Relaxed structures: Au2AgCu2Ga2

In Au2AgCu2Ga2, every Ga atom was replaced by Zn, In or Sn. Each began in the structure of Au2AgCu2Ga2, and the atoms and the lattice relaxed within its symmetry.

Au2AgCu2Ga2 (C2/m), relaxed in PBEsol (VASP):
{"group": "C2/m", "cell": {"a": 9.018, "b": 3.305, "c": 6.988, "beta": 93.91}, "sites": [["Ag", "2a", 0, 0, 0], ["Au", "4i", 0.2277, 0.5, 0.1769], ["Cu", "4i", 0.1419, 0, 0.4513], ["Ga", "4i", 0.0552, 0.5, 0.6965]]}

Au2AgCu2Ga2 (C2/m), relaxed in LDA (our DFT code):
{"group": "C2/m", "cell": {"a": 8.918, "b": 3.255, "c": 6.939, "beta": 93.67}, "sites": [["Ag", "2a", 0, 0, 0], ["Au", "4i", 0.228, 0.5, 0.178], ["Cu", "4i", 0.1419, 0, 0.4533], ["Ga", "4i", 0.0536, 0.5, 0.6959]]}

Au2AgCu2Zn2 (C2/m), relaxed in PBEsol (VASP):
{"group": "C2/m", "cell": {"a": 9.27, "b": 2.989, "c": 7.252, "beta": 92.84}, "sites": [["Ag", "2a", 0, 0, 0], ["Au", "4i", 0.2316, 0.5, 0.1762], ["Cu", "4i", 0.145, 0, 0.4536], ["Zn", "4i", 0.0474, 0.5, 0.694]]}

Au2AgCu2In2 (C2/m), relaxed in PBEsol (VASP):
{"group": "C2/m", "cell": {"a": 8.984, "b": 4.18, "c": 6.254, "beta": 98.11}, "sites": [["Ag", "2a", 0, 0, 0], ["Au", "4i", 0.2011, 0.5, 0.1839], ["Cu", "4i", 0.1258, 0, 0.4278], ["In", "4i", 0.0961, 0.5, 0.7176]]}

Au2AgCu2Sn2 (C2/m), unstable to distortion according to a learned potential, relaxed in PBEsol (VASP):
{"group": "C2/m", "cell": {"a": 9.886, "b": 4.354, "c": 5.928, "beta": 102.47}, "sites": [["Ag", "2a", 0, 0, 0], ["Au", "4i", 0.149, 0.5, 0.2228], ["Cu", "4i", 0.1166, 0, 0.4595], ["Sn", "4i", 0.148, 0.5, 0.744]]}

Au2AgCu2Sn2 (C2/m), unstable to distortion according to a learned potential, relaxed in LDA (our DFT code):
{"group": "C2/m", "cell": {"a": 9.893, "b": 4.312, "c": 5.796, "beta": 102.26}, "sites": [["Ag", "2a", 0, 0, 0], ["Au", "4i", 0.1474, 0.5, 0.2258], ["Cu", "4i", 0.1156, 0, 0.4636], ["Sn", "4i", 0.1504, 0.5, 0.7454]]}

Au2AgCu2Sn2 (C2/m), held on the lattice of Au2AgCu2Ga2, relaxed in r2SCAN (our DFT code):
{"group": "C2/m", "cell": {"a": 9.032, "b": 3.311, "c": 7.119, "beta": 93.59}, "sites": [["Ag", "2a", 0, 0, 0], ["Au", "4i", 0.2142, 0.5, 0.1606], ["Cu", "4i", 0.1547, 0, 0.4405], ["Sn", "4i", 0.0649, 0.5, 0.6977]]}

Au2AgCu2Sn2 (C2/m), held on the lattice of Au2AgCu2Ga2, relaxed in PBEsol (VASP):
{"group": "C2/m", "cell": {"a": 9.027, "b": 3.299, "c": 6.995, "beta": 93.89}, "sites": [["Ag", "2a", 0, 0, 0], ["Au", "4i", 0.2139, 0.5, 0.159], ["Cu", "4i", 0.1551, 0, 0.4392], ["Sn", "4i", 0.0652, 0.5, 0.6988]]}
